Relaxed structures: Na3TeH

In Na3TeH, one Te atom in 6 was replaced by P, S or Sb. All runs used one cell of 30 atoms, in which the atoms and the lattice relaxed.

P substituting for Te in Na3TeH (P63/mmc), 1 in 6, spin-polarized, relaxed in r2SCAN (VASP):
{"group": "R32", "cell": {"a": 11.449, "c": 16.375}, "sites": [["H", "18f", 0.0004, 0.6686, 0.4165], ["Na", "9d", 0, 0.8287, 0], ["Na", "9e", 0, 0.5054, 0.5], ["Na", "18f", 0.0012, 0.8334, 0.3354], ["Na", "18f", 0.0046, 0.5058, 0.1664], ["P", "3b", 0, 0, 0.5], ["Te", "6c", 0, 0, 0.1658], ["Te", "9d", 0, 0.3349, 0]]}

P substituting for Te in Na3TeH (P63/mmc), 1 in 6, spin-polarized, relaxed in PBEsol (VASP):
{"group": "R32", "cell": {"a": 11.428, "c": 16.363}, "sites": [["H", "18f", 0.0002, 0.6679, 0.4163], ["Na", "9d", 0, 0.8294, 0], ["Na", "9e", 0, 0.5046, 0.5], ["Na", "18f", 0.0011, 0.8334, 0.3351], ["Na", "18f", 0.0069, 0.5067, 0.1663], ["P", "3b", 0, 0, 0.5], ["Te", "6c", 0, 0, 0.1658], ["Te", "9d", 0, 0.3355, 0]]}

S substituting for Te in Na3TeH (P63/mmc), 1 in 6, relaxed in r2SCAN (VASP):
{"group": "R32", "cell": {"a": 11.393, "c": 16.33}, "sites": [["H", "18f", 0.0001, 0.6708, 0.4165], ["Na", "9d", 0, 0.8286, 0], ["Na", "9e", 0, 0.5064, 0.5], ["Na", "18f", 0.0018, 0.8332, 0.3345], ["Na", "18f", 0.0117, 0.5086, 0.1666], ["S", "3b", 0, 0, 0.5], ["Te", "6c", 0, 0, 0.1671], ["Te", "9d", 0, 0.3342, 0]]}

S substituting for Te in Na3TeH (P63/mmc), 1 in 6, relaxed in PBEsol (VASP):
{"group": "R32", "cell": {"a": 11.387, "c": 16.31}, "sites": [["H", "18f", 0.0002, 0.6707, 0.4165], ["Na", "9d", 0, 0.829, 0], ["Na", "9e", 0, 0.5058, 0.5], ["Na", "18f", 0.0019, 0.8338, 0.3345], ["Na", "18f", 0.0115, 0.5081, 0.1667], ["S", "3b", 0, 0, 0.5], ["Te", "6c", 0, 0, 0.1671], ["Te", "9d", 0, 0.3339, 0]]}

Sb substituting for Te in Na3TeH (P63/mmc), 1 in 6, spin-polarized, relaxed in r2SCAN (VASP):
{"group": "R32", "cell": {"a": 11.556, "c": 16.526}, "sites": [["H", "18f", 0.0001, 0.6647, 0.9165], ["Na", "9d", 0, 0.5028, 0], ["Na", "9e", 0, 0.8296, 0.5], ["Na", "18f", 0.0001, 0.8301, 0.1665], ["Na", "18f", 0.0026, 0.5068, 0.3335], ["Sb", "3a", 0, 0, 0], ["Te", "6c", 0, 0, 0.3353], ["Te", "9e", 0, 0.3352, 0.5]]}

Sb substituting for Te in Na3TeH (P63/mmc), 1 in 6, spin-polarized, relaxed in PBEsol (VASP):
{"group": "R32", "cell": {"a": 11.533, "c": 16.509}, "sites": [["H", "18f", 0.0001, 0.6643, 0.0836], ["Na", "9d", 0, 0.5024, 0], ["Na", "9e", 0, 0.8301, 0.5], ["Na", "18f", 0.0004, 0.8302, 0.1664], ["Na", "18f", 0.0017, 0.5055, 0.3336], ["Sb", "3a", 0, 0, 0], ["Te", "6c", 0, 0, 0.3353], ["Te", "9e", 0, 0.336, 0.5]]}
